CsRb3Au4 (P4/mmm)

This crystal was built from CsAu (Pm-3m) by replacing 75% of the Cs by Rb in an ordered pattern, then rearranging the Rb and Cs atoms into a pattern of space group P4/mmm.

Structure relaxed by LDA in the program VASP. Relaxed separately: the machine-learned potential PET-MAD-S 1.6 and AM05 (ABINIT).

Computing times, on virtual CPUs of a shared server
Method | k-points | One run
LDA (VASP) | 4×4×3 | not given
AM05 (ABINIT) | 4×4×3 | 2.6 min on 4 CPUs
rSCAN (VASP) | 4×4×3 | not given
PET-MAD-S 1.6 | n/a | under 1 s on 1 CPU
One run is the wall time to compute the 8-atom cell from scratch, at fixed geometry with those k-points, plus any analysis of its bands, orbitals and charges, which differs between methods.

The crystal is tetragonal (P4/mmm). Its primitive cell in fractional coordinates:
a, b, c = 5.591, 5.591, 7.871 Å; α, β, γ = 90°, 90°, 90°
Rb 0 0 0
Rb 0 0 0.5
Rb 0.5 0.5 0.5
Cs 0.5 0.5 0
Au 0.5 0 0.26
Au 0.5 0 0.74
Au 0 0.5 0.26
Au 0 0.5 0.74

Formation energy (eV/atom): LDA gives −0.131, PET-MAD-S 1.6 gives −0.299, AM05 gives −0.104
Bulk modulus (GPa): LDA gives 22, PET-MAD-S 1.6 gives 15, AM05 gives 11
Shear modulus (GPa): LDA gives 9, PET-MAD-S 1.6 gives 11, AM05 gives 7

At 0 K, LDA finds a vibration that is very soft or unstable, though LDA in the program ABINIT finds no imaginary vibration at the zone centre.